Relaxed structures: Nb3Si2

Biaxial strain was applied to Nb3Si2 in the (100) plane. Positive strain is tensile. The atoms and the rest of the lattice relaxed, so that the only stress is the imposed one.

Nb3Si2 (P4/mbm), -1.6% biaxial strain in the (100) plane, relaxed in r2SCAN (VASP):
{"group": "Pbam", "cell": {"a": 6.618, "b": 6.812, "c": 3.447}, "sites": [["Nb", "2a", 0, 0, 0], ["Nb", "4h", 0.1771, 0.3337, 0.5], ["Si", "4g", 0.1248, 0.6289, 0]]}

Nb3Si2 (P4/mbm), -1.6% biaxial strain in the (100) plane, relaxed in PBEsol (VASP):
{"group": "Pbam", "cell": {"a": 6.592, "b": 6.788, "c": 3.416}, "sites": [["Nb", "2a", 0, 0, 0], ["Nb", "4h", 0.1765, 0.3341, 0.5], ["Si", "4g", 0.1254, 0.6295, 0]]}

Nb3Si2 (P4/mbm), -0.8% biaxial strain in the (100) plane, relaxed in r2SCAN (VASP):
{"group": "Pbam", "cell": {"a": 6.672, "b": 6.769, "c": 3.475}, "sites": [["Nb", "2a", 0, 0, 0], ["Nb", "4h", 0.175, 0.3313, 0.5], ["Si", "4g", 0.1259, 0.6282, 0]]}

Nb3Si2 (P4/mbm), -0.8% biaxial strain in the (100) plane, relaxed in PBEsol (VASP):
{"group": "Pbam", "cell": {"a": 6.645, "b": 6.743, "c": 3.444}, "sites": [["Nb", "2a", 0, 0, 0], ["Nb", "4h", 0.1743, 0.3317, 0.5], ["Si", "4g", 0.1264, 0.6288, 0]]}

Nb3Si2 (P4/mbm), +0.8% biaxial strain in the (100) plane, relaxed in r2SCAN (VASP):
{"group": "Pbam", "cell": {"a": 6.687, "b": 6.78, "c": 3.531}, "sites": [["Nb", "2a", 0, 0, 0], ["Nb", "4h", 0.1746, 0.6691, 0.5], ["Si", "4g", 0.1264, 0.3716, 0]]}

Nb3Si2 (P4/mbm), +0.8% biaxial strain in the (100) plane, relaxed in PBEsol (VASP):
{"group": "Pbam", "cell": {"a": 6.659, "b": 6.752, "c": 3.5}, "sites": [["Nb", "2a", 0, 0, 0], ["Nb", "4h", 0.1739, 0.6687, 0.5], ["Si", "4g", 0.127, 0.371, 0]]}

Nb3Si2 (P4/mbm), +1.6% biaxial strain in the (100) plane, relaxed in r2SCAN (VASP):
{"group": "Pbam", "cell": {"a": 6.654, "b": 6.833, "c": 3.559}, "sites": [["Nb", "2a", 0, 0, 0], ["Nb", "4h", 0.1762, 0.6672, 0.5], ["Si", "4g", 0.1259, 0.3708, 0]]}

Nb3Si2 (P4/mbm), +1.6% biaxial strain in the (100) plane, relaxed in PBEsol (VASP):
{"group": "Pbam", "cell": {"a": 6.625, "b": 6.806, "c": 3.528}, "sites": [["Nb", "2a", 0, 0, 0], ["Nb", "4h", 0.1756, 0.6669, 0.5], ["Si", "4g", 0.1264, 0.3701, 0]]}

Nb3Si2 (P4/mbm), +1.6% biaxial strain in the (100) plane, other dimensions held, relaxed in r2SCAN (VASP):
{"group": "Pbam", "cell": {"a": 6.726, "b": 6.833, "c": 3.559}, "sites": [["Nb", "2a", 0, 0, 0], ["Nb", "4h", 0.1749, 0.6683, 0.5], ["Si", "4g", 0.1264, 0.3712, 0]]}

Nb3Si2 (P4/mbm), +1.6% biaxial strain in the (100) plane, other dimensions held, relaxed in PBEsol (VASP):
{"group": "Pbam", "cell": {"a": 6.699, "b": 6.806, "c": 3.528}, "sites": [["Nb", "2a", 0, 0, 0], ["Nb", "4h", 0.1742, 0.668, 0.5], ["Si", "4g", 0.127, 0.3706, 0]]}
